Crystal record: VTaMoIr (F-43m)

This crystal was derived from TiTaMoIr (F-43m) by replacing Ti by V.

Structure relaxed by r2SCAN in our DFT code. Relaxed separately: the hybrid HSE06 (our DFT code), PBEsol (our DFT code) and the machine-learned potential PET-OMat-S.

Computing times, on virtual CPUs of a shared AMD EPYC server
Method | k-points | One run
r2SCAN (our DFT code) | 10×10×10 | 28 s on 1 CPU
PBEsol (our DFT code) | 10×10×10 | 24 s on 1 CPU
r2SCAN+SOC (VASP) | 10×10×10 | not given
SCAN (GPAW) | 10×10×10 | not given
MS-B86bl (VASP) | 10×10×10 | not given
HSE06 (our DFT code) | 8×8×8 | 46 s on 2 CPUs
RPA@PBEsol (VASP) | n/a | not given
PET-OMat-S | n/a | under 1 s on 1 CPU
PBEsol+DMFT (w2dynamics) | 16×16×16 | not given
One run is the wall time to compute the 4-atom cell from scratch, at fixed geometry with those k-points, plus any analysis of its bands, orbitals and charges, which differs between methods. The RPA's time for a cell covers about twenty starts of its program, on the primitive cell and several k-meshes, which count as one run. DMFT's k-points and times are for primitive cells, which can have fewer atoms, and one run covers its bands and all the iterations of its loop.

HSE06 tends to make a metal's bands too wide and its moments too large, so a GGA is often nearer to measurement. The density of states is a broadened average over interpolated bands, and can be 20% or more from the value at the Fermi level itself.

The crystal is cubic (F-43m). Its primitive cell in JSON:
{"lattice_angstrom": [[0.0, 3.1169, 3.1169], [3.1169, 0.0, 3.1169], [3.1169, 3.1169, 0.0]], "species": ["V", "Mo", "Ta", "Ir"], "fractional": [[0.0, 0.0, 0.0], [0.75, 0.75, 0.75], [0.5, 0.5, 0.5], [0.25, 0.25, 0.25]]}

Property | Method and value
Formation energy (eV/atom) | r2SCAN gives −0.385, HSE06 gives −0.429, PBEsol gives −0.330, PET-OMat-S gives −0.340
Volume per atom (Å³) | r2SCAN gives 15.14, HSE06 gives 14.97, PBEsol gives 14.89, PET-OMat-S gives 15.38
Bulk modulus (GPa) | r2SCAN gives 267, HSE06 gives 278, PBEsol gives 271, PET-OMat-S gives 240
Density of states at E_F (states/eV per atom) | r2SCAN gives 0.85, HSE06 gives 0.64, PBEsol gives 0.93
Shear modulus (GPa) | r2SCAN gives 116, HSE06 gives 121, PBEsol gives 112, PET-OMat-S gives 94
Debye temperature from elasticity (K) | r2SCAN gives 384, HSE06 gives 392, PBEsol gives 377, PET-OMat-S gives 347
Highest phonon at Γ (cm⁻¹) | PBEsol gives 225, PET-OMat-S gives 218

It has no band gap in r2SCAN. It has none in HSE06 either. Dynamical mean-field theory (PBEsol+DMFT in w2dynamics; U = 3.2 eV and J = 0.53 eV on Mo d; U = 4.9 eV and J = 0.64 eV on V d) describes the paramagnet at 600 K. Such results depend on U and J. The paramagnet is a Fermi liquid. It has a mass enhancement of 1.2 and no large unscreened d moment.

At 0 K, PBEsol finds no imaginary vibration at the zone centre. The RPA's numerical error is about 5 meV per atom in a crystal with a clear gap and 15 in one without (40 in a magnetic metal), or at times three times that, so it doesn't resolve smaller differences. In RPA@PBEsol (VASP), at the r2SCAN geometry and so with some strain energy, this crystal's formation energy from the elements is −0.384 eV/atom.